Crystal record: IrNi2Cu2 (I4/mmm)

IrNi2Cu2 was built from CoNi2Cu2 (I4/mmm; itself made from Cu by substitution) by replacing Co by Ir.

How was it computed?
PBEsol: plane-wave DFT (Quantum ESPRESSO), gave the structure
PET-OMat-S: machine-learned potential, relaxed for itself
r2SCAN: meta-GGA DFT (VASP), at the PBEsol geometry

Computing times, on virtual CPUs of a shared server
Method | k-points | One run
PBEsol (Quantum ESPRESSO) | 14×14×14 | 3 min on 16 CPUs
r2SCAN (VASP) | 14×14×14 | not given
PET-OMat-S | n/a | under 1 s on 1 CPU
One run is the wall time to compute the 5-atom cell from scratch, at fixed geometry with those k-points, plus any analysis of its bands, orbitals and charges, which differs between methods.

The density of states is a broadened average over interpolated bands, and can be 20% or more from the value at the Fermi level itself. The spins were started parallel, and another order may lie lower.

Where are the atoms?
The crystal is tetragonal (I4/mmm). Its primitive cell in POSCAR format:
IrNi2Cu2
1.0
0 -2.5768 0
-2.5768 0 0
1.2884 -1.2884 -8.7655
Ir Ni Cu
1 2 2
Direct
0 0 0
0.7946 0.2054 0.4108
0.2054 0.7946 0.5892
0.6082 0.3918 0.7837
0.3918 0.6082 0.2163

What does the calculation predict?
Property | PBEsol | PET-OMat-S | r2SCAN
Formation energy (eV/atom) | 0.145 | 0.137 | n/a
Spin moment per atom (μB) | 0.24 | n/a | 0.32
Volume per atom (Å³) | 11.64 | 12.08 | n/a
Bulk modulus (GPa) | n/a | 193 | n/a
Density of states at E_F (states/eV per atom) | 1.41 | n/a | 1.17

It has no band gap in PBEsol, and the states at the Fermi level are mainly Ni d and Ir d.

What is known of its stability?
At 0 K, PET-OMat-S finds no imaginary vibration in a supercell of 80 atoms. In PBEsol it is unstable against its elements.